Crystal record: Hf3TaNi2 (Fmm2)

This crystal was modelled from Zr3TaNi2 (Fmm2) by replacing Zr by Hf.

Method
The geometry is from r2SCAN (our DFT code, 500 eV cutoff) under symmetry constraints. Values from the hybrid HSE06 (our DFT code) follow a separate relaxation.

Computing times, on virtual CPUs of a shared AMD EPYC server
Method | k-points | One run
r2SCAN (our DFT code) | 9×9×9 | 3.2 min on 1 CPU
r2SCAN+rVV10 (our DFT code) | 9×9×9 | 86 s on 1 CPU
mBEEF (VASP) | 9×9×9 | not given
HSE06 (our DFT code) | 7×7×7 | 95 s on 6 CPUs
HSEsol (our DFT code) | 7×7×7 | 63 s on 6 CPUs
PBEsol+DMFT (w2dynamics) | 8×8×8 | not given
One run is the wall time to compute the 6-atom cell from scratch, at fixed geometry with those k-points, plus any analysis of its bands, orbitals and charges, which differs between methods. DMFT's k-points and times are for primitive cells, which can have fewer atoms, and one run covers its bands and all the iterations of its loop.

The properties listed below are for a state with no moment on Ni. The plasma energy is the unscreened one, from the bands' slopes on the Fermi surface, which was sampled on a fine grid of its own, and not on the k-mesh. It is not the plasmon's energy, which is shifted by transitions between bands. Among metals that have been measured, Drude fits to optical data mostly come within 10% of such values for simple and noble metals. They are up to about 40% lower for transition metals and their compounds, and lower still for strongly correlated ones. The mean over directions is a root mean square. Spin-orbit coupling can matter with Hf and Ta: in tests on metals with 5d elements, it lowered the plasma energy by 5% typically and 17% at most. The resistivity is only the part that phonons cause in a perfect, ordered crystal, by the Boltzmann equation with harmonic phonons and no thermal expansion. In tests, half of 74 compounds measured 1.1 to 2 times r2SCAN's value, or 1.2 to 2.1 times PBEsol's, in part from their defects. A quarter measured more, carbides often several times as much, and a few about a third less than was computed. Spin-orbit coupling is left out, and can matter with Hf or Ta: in tests with Ta, W, Re, Ir and Pt, leaving it out put the resistivity 4 to 36% low. With a mean free path under about 3 nm a real metal's resistivity begins to saturate. That is left out, and may be why PBEsol puts titanium's and vanadium's about 25% high. Vanadium's is 60% high in r2SCAN, which makes its coupling too strong. The mean over directions is the inverse of the mean conductivity, and is near a polycrystal's value. HSE06 tends to make a metal's bands too wide and its moments too large, so a GGA is often nearer to measurement.

Structure
The crystal is orthorhombic (Fmm2). Its primitive cell in extended XYZ format, in Å:
6
Lattice="0 4.5108 4.4388 2.5479 0 4.4388 2.5479 4.5108 0" pbc="T T T"
Ni 1.274 2.255 0.805
Ni 3.822 6.766 5.244
Hf 2.548 4.511 0.003
Hf 2.548 5.963 3.014
Hf 2.548 3.058 3.014
Ta 2.548 4.511 5.994

Stability
At 0 K, r2SCAN finds no imaginary vibration in a supercell of 48 atoms.

Properties
Property | r2SCAN | HSE06
Formation energy (eV/atom) | −0.286 | −0.239
Volume per atom (Å³) | 17.01 | 17.14
Resistivity from phonons at 300 K (mean over directions), in μΩ cm | 76.2 | n/a
Drude plasma energy (mean over directions), in eV | 2.73 | n/a

It has no band gap in r2SCAN. It has none in HSE06 or HSEsol either. Dynamical mean-field theory (PBEsol+DMFT in w2dynamics; U = 8.5 eV and J = 0.93 eV on Ni d) describes the paramagnet at 600 K. Such results depend on U and J. The paramagnet is a Fermi liquid. It has a mass enhancement of 1.0 and no large unscreened d moment.